Relaxed structures: TeO2

The outermost plane of Te on both faces of a (001) film of TeO2 was replaced by Si, Se or W. The film has 15 atoms in its cell. They relaxed, at the in-plane lattice that an earlier step gave it.

A (001) film of TeO2, about 9 Å thick, relaxed in PBEsol (VASP):
15
Lattice="4.8126 0 0 0 4.8126 0 0 0 21.2876" pbc="T T F"
Te 2.591 2.058 6.941
O 1.234 0.495 6.978
O 3.991 3.58 6.953
O 3.645 1.22 8.254
O 1.597 2.864 8.345
Te 0.14 4.507 8.337
O 2.22 4.574 10.461
Te 2.08 2.733 10.644
O 0.238 2.592 10.826
O 1.948 3.216 12.942
O 3.593 1.167 13.033
Te 0.305 4.673 12.951
O 1.233 0.822 14.335
Te 2.755 2.222 14.346
O 4.318 3.579 14.309

A (001) film of TeO2, about 9 Å thick, with Si for the outermost Te, relaxed in PBEsol (VASP):
15
Lattice="4.8126 0 0 0 4.8126 0 0 0 20.3806" pbc="T T F"
O 2.907 2.556 6.789
Te 1.279 1.275 7.033
O 4.765 4.47 7.227
Si 3.463 3.712 7.801
O 2.358 0.119 8.073
O 0.716 2.172 8.579
O 3.334 3.104 9.376
Te 1.597 3.216 10.19
O 1.709 1.478 11.004
O 2.641 4.097 11.802
O 4.693 2.454 12.308
Si 1.101 1.35 12.579
O 0.342 0.048 13.153
Te 3.538 3.534 13.348
O 2.257 1.905 13.592

A (001) film of TeO2, about 9 Å thick, with Se for the outermost Te, relaxed in PBEsol (VASP):
15
Lattice="4.8126 0 0 0 4.8126 0 0 0 20.3806" pbc="T T F"
O 1.212 0.603 6.475
O 4.019 3.524 6.494
Se 2.747 2.192 6.643
O 3.576 1.24 7.813
Te 0.224 4.591 7.805
O 1.745 2.943 7.851
O 2.237 4.564 10.12
Te 2.094 2.718 10.19
O 0.249 2.575 10.26
O 1.87 3.067 12.53
O 3.573 1.237 12.568
Te 0.222 4.588 12.575
Se 2.62 2.066 13.738
O 1.289 0.793 13.886
O 4.21 3.601 13.906
